Relaxed structures: HfTiO4

Hydrostatic pressure was applied to HfTiO4. The atoms and the lattice relaxed at each pressure.

HfTiO4 (I-4m2), at 3 GPa, relaxed in PBEsol (VASP):
{"group": "I-4m2", "cell": {"a": 3.866, "c": 9.933}, "sites": [["Hf", "2a", 0, 0, 0], ["O", "4e", 0, 0, 0.214], ["O", "4f", 0, 0.5, 0.5529], ["Ti", "2d", 0, 0.5, 0.75]]}

HfTiO4 (I-4m2), at 6 GPa, relaxed in PBEsol (VASP):
{"group": "I-4m2", "cell": {"a": 3.855, "c": 9.839}, "sites": [["Hf", "2a", 0, 0, 0], ["O", "4e", 0, 0, 0.2153], ["O", "4f", 0, 0.5, 0.5519], ["Ti", "2d", 0, 0.5, 0.75]]}

HfTiO4 (I-4m2), at 12 GPa, relaxed in PBEsol (VASP):
{"group": "I-4m2", "cell": {"a": 3.838, "c": 9.649}, "sites": [["Hf", "2a", 0, 0, 0], ["O", "4e", 0, 0, 0.2181], ["O", "4f", 0, 0.5, 0.5499], ["Ti", "2d", 0, 0.5, 0.75]]}
